Relaxed structures: CdHgSSe

Superlattices of CdHgSSe and CdZnSSe were built with (0001) interfaces. Each has n planes of Hg and then n of Zn, and n was varied. Indices refer to the conventional cell of the ordered crystal (R3m). Each stands free: its atoms and lattice relaxed, so the two kinds of layer share one in-plane lattice. The two pure crystals are given unstrained, in the same structure.

CdHgSSe (R3m), relaxed in PBE+D3(BJ) (Quantum ESPRESSO):
{"group": "R3m", "cell": {"a": 4.256, "c": 20.867}, "sites": [["Cd", "3a", 0, 0, 0.9958], ["Hg", "3a", 0, 0, 0.5041], ["S", "3a", 0, 0, 0.6268], ["Se", "3a", 0, 0, 0.1232]]}

CdHgSSe (R3m), relaxed in r2SCAN+D4 (VASP):
{"group": "R3m", "cell": {"a": 4.252, "c": 20.838}, "sites": [["Cd", "3a", 0, 0, 0.9959], ["Hg", "3a", 0, 0, 0.5041], ["S", "3a", 0, 0, 0.6268], ["Se", "3a", 0, 0, 0.1233]]}

CdHgSSe (R3m), relaxed in AM05 (SIESTA):
{"group": "R3m", "cell": {"a": 4.275, "c": 20.977}, "sites": [["Cd", "3a", 0, 0, 0.9956], ["Hg", "3a", 0, 0, 0.5044], ["S", "3a", 0, 0, 0.6267], ["Se", "3a", 0, 0, 0.1232]]}

Cd2ZnHgS2Se2 (R3m), 1 + 1 superlattice, relaxed in PBE+D3(BJ) (Quantum ESPRESSO):
{"group": "R3m", "cell": {"a": 4.153, "c": 40.996}, "sites": [["Cd", "3a", 0, 0, 0.5019], ["Cd", "3a", 0, 0, 0.9951], ["Hg", "3a", 0, 0, 0.7529], ["S", "3a", 0, 0, 0.308], ["S", "3a", 0, 0, 0.8147], ["Se", "3a", 0, 0, 0.0595], ["Se", "3a", 0, 0, 0.5666], ["Zn", "3a", 0, 0, 0.2513]]}

Cd2ZnHgS2Se2 (R3m), 1 + 1 superlattice, relaxed in r2SCAN+D4 (VASP):
{"group": "R3m", "cell": {"a": 4.15, "c": 40.972}, "sites": [["Cd", "3a", 0, 0, 0.0048], ["Cd", "3a", 0, 0, 0.498], ["Hg", "3a", 0, 0, 0.2471], ["S", "3a", 0, 0, 0.1853], ["S", "3a", 0, 0, 0.6921], ["Se", "3a", 0, 0, 0.4334], ["Se", "3a", 0, 0, 0.9405], ["Zn", "3a", 0, 0, 0.7487]]}

Cd2ZnHgS2Se2 (R3m), 1 + 1 superlattice, relaxed in AM05 (SIESTA):
{"group": "R3m", "cell": {"a": 4.18, "c": 41.139}, "sites": [["Cd", "3a", 0, 0, 0.5016], ["Cd", "3a", 0, 0, 0.9949], ["Hg", "3a", 0, 0, 0.7529], ["S", "3a", 0, 0, 0.3084], ["S", "3a", 0, 0, 0.8148], ["Se", "3a", 0, 0, 0.0596], ["Se", "3a", 0, 0, 0.5663], ["Zn", "3a", 0, 0, 0.2514]]}

Cd2ZnHgS2Se2 (R3m), 2 + 2 superlattice, relaxed in PBE (VASP):
{"group": "R3m", "cell": {"a": 4.214, "c": 82.957}, "sites": [["Cd", "3a", 0, 0, 0.2493], ["Cd", "3a", 0, 0, 0.5025], ["Cd", "3a", 0, 0, 0.7492], ["Cd", "3a", 0, 0, 0.996], ["Hg", "3a", 0, 0, 0.128], ["Hg", "3a", 0, 0, 0.3747], ["S", "3a", 0, 0, 0.159], ["S", "3a", 0, 0, 0.4057], ["S", "3a", 0, 0, 0.6525], ["S", "3a", 0, 0, 0.9057], ["Se", "3a", 0, 0, 0.0282], ["Se", "3a", 0, 0, 0.2816], ["Se", "3a", 0, 0, 0.5349], ["Se", "3a", 0, 0, 0.7815], ["Zn", "3a", 0, 0, 0.6241], ["Zn", "3a", 0, 0, 0.8773]]}

Cd2ZnHgS2Se2 (R3m), 2 + 2 superlattice, relaxed in AM05 (SIESTA):
{"group": "R3m", "cell": {"a": 4.179, "c": 82.27}, "sites": [["Cd", "3a", 0, 0, 0.0042], ["Cd", "3a", 0, 0, 0.2509], ["Cd", "3a", 0, 0, 0.4975], ["Cd", "3a", 0, 0, 0.7509], ["Hg", "3a", 0, 0, 0.6252], ["Hg", "3a", 0, 0, 0.8718], ["S", "3a", 0, 0, 0.0941], ["S", "3a", 0, 0, 0.3475], ["S", "3a", 0, 0, 0.5943], ["S", "3a", 0, 0, 0.8409], ["Se", "3a", 0, 0, 0.2185], ["Se", "3a", 0, 0, 0.4651], ["Se", "3a", 0, 0, 0.7185], ["Se", "3a", 0, 0, 0.9719], ["Zn", "3a", 0, 0, 0.1226], ["Zn", "3a", 0, 0, 0.376]]}

Cd2ZnHgS2Se2 (P3m1), 3 + 3 superlattice, relaxed in AM05 (SIESTA):
{"group": "P3m1", "cell": {"a": 4.18, "c": 41.128}, "sites": [["Cd", "1a", 0, 0, 0.3317], ["Cd", "1a", 0, 0, 0.8385], ["Cd", "1b", "1/3", "2/3", 0.0118], ["Cd", "1b", "1/3", "2/3", 0.4916], ["Cd", "1c", "2/3", "1/3", 0.1718], ["Cd", "1c", "2/3", "1/3", 0.6651], ["Hg", "1a", 0, 0, 0.5737], ["Hg", "1b", "1/3", "2/3", 0.7471], ["Hg", "1c", "2/3", "1/3", 0.9205], ["S", "1a", 0, 0, 0.0317], ["S", "1a", 0, 0, 0.5117], ["S", "1b", "1/3", "2/3", 0.1917], ["S", "1b", "1/3", "2/3", 0.6851], ["S", "1c", "2/3", "1/3", 0.3516], ["S", "1c", "2/3", "1/3", 0.8585], ["Se", "1a", 0, 0, 0.267], ["Se", "1a", 0, 0, 0.7737], ["Se", "1b", "1/3", "2/3", 0.4269], ["Se", "1b", "1/3", "2/3", 0.9471], ["Se", "1c", "2/3", "1/3", 0.1071], ["Se", "1c", "2/3", "1/3", 0.6003], ["Zn", "1a", 0, 0, 0.0887], ["Zn", "1b", "1/3", "2/3", 0.2486], ["Zn", "1c", "2/3", "1/3", 0.4085]]}

CdZnSSe (R3m), relaxed in PBE (VASP):
{"group": "R3m", "cell": {"a": 4.123, "c": 20.229}, "sites": [["Cd", "3a", 0, 0, 0.0022], ["S", "3a", 0, 0, 0.3809], ["Se", "3a", 0, 0, 0.87], ["Zn", "3a", 0, 0, 0.4969]]}

CdZnSSe (R3m), relaxed in PBE+D3(BJ) (Quantum ESPRESSO):
{"group": "R3m", "cell": {"a": 4.065, "c": 19.976}, "sites": [["Cd", "3a", 0, 0, 0.0019], ["S", "3a", 0, 0, 0.381], ["Se", "3a", 0, 0, 0.8699], ["Zn", "3a", 0, 0, 0.4972]]}

CdZnSSe (R3m), relaxed in r2SCAN+D4 (VASP):
{"group": "R3m", "cell": {"a": 4.062, "c": 19.965}, "sites": [["Cd", "3a", 0, 0, 0.0018], ["S", "3a", 0, 0, 0.3812], ["Se", "3a", 0, 0, 0.8698], ["Zn", "3a", 0, 0, 0.4971]]}

CdZnSSe (R3m), relaxed in AM05 (SIESTA):
{"group": "R3m", "cell": {"a": 4.095, "c": 20.049}, "sites": [["Cd", "3a", 0, 0, 0.0027], ["S", "3a", 0, 0, 0.3801], ["Se", "3a", 0, 0, 0.8704], ["Zn", "3a", 0, 0, 0.4968]]}
